Relaxed structures: PtPdGeSi

Films of PtPdGeSi with (010) faces were cut to different thicknesses. Each has the bulk's composition, and bare surfaces. Indices refer to the conventional cell of the ordered crystal (Pmc21). The in-plane lattice was held at the bulk's, and all atoms relaxed.

PtPdGeSi (Pmc21), relaxed in PBE:
{"group": "Pmc2_1", "cell": {"a": 3.632, "b": 6.162, "c": 5.73}, "sites": [["Ge", "2a", 0, 0.3327, 0.1821], ["Pd", "2a", 0, 0.0486, 0.4996], ["Pt", "2b", 0.5, 0.4318, 0.504], ["Si", "2b", 0.5, 0.1697, 0.8144]]}

The (010) surface of PtPdGeSi (Pmc21), 6.2 Å film, relaxed in PBE:
8
Lattice="5.7301 0 0 0 3.6321 0 0 0 18.3217" pbc="T T F"
Pt 5.647 1.816 6.765
Ge 3.962 0 6.973
Si 1.878 1.816 8.016
Pd 5.703 0 8.978
Pd 2.838 0 9.343
Si 4.743 1.816 10.305
Ge 1.097 0 11.349
Pt 2.782 1.816 11.557

The (010) surface of PtPdGeSi (Pmc21), 12.3 Å film, relaxed in PBE:
16
Lattice="5.7301 0 0 0 3.6321 0 0 0 24.4838" pbc="T T F"
Pt 5.632 1.816 6.754
Ge 3.912 0 6.943
Si 1.884 1.816 7.997
Pd 5.705 0 8.926
Pd 2.865 0 9.413
Si 4.658 1.816 10.197
Ge 1.085 0 11.198
Pt 2.909 1.816 11.83
Pt 0.044 1.816 12.654
Ge 3.95 0 13.286
Si 1.793 1.816 14.287
Pd 0 0 15.071
Pd 2.84 0 15.558
Si 4.749 1.816 16.487
Ge 1.047 0 17.541
Pt 2.767 1.816 17.73

The (010) surface of PtPdGeSi (Pmc21), 18.5 Å film, relaxed in PBE:
24
Lattice="5.7301 0 0 0 3.6321 0 0 0 30.646" pbc="T T F"
Pt 5.623 1.816 6.759
Ge 3.885 0 6.936
Si 1.882 1.816 7.989
Pd 5.695 0 8.923
Pd 2.851 0 9.419
Si 4.644 1.816 10.182
Ge 1.065 0 11.197
Pt 2.906 1.816 11.829
Pt 0.045 1.816 12.661
Ge 3.94 0 13.272
Si 1.825 1.816 14.27
Pd 0.02 0 15.029
Pd 2.885 0 15.617
Si 4.69 1.816 16.376
Ge 1.075 0 17.374
Pt 2.91 1.816 17.985
Pt 0.041 1.816 18.817
Ge 3.93 0 19.449
Si 1.779 1.816 20.464
Pd 5.716 0 21.227
Pd 2.83 0 21.723
Si 4.747 1.816 22.657
Ge 1.02 0 23.71
Pt 2.758 1.816 23.887
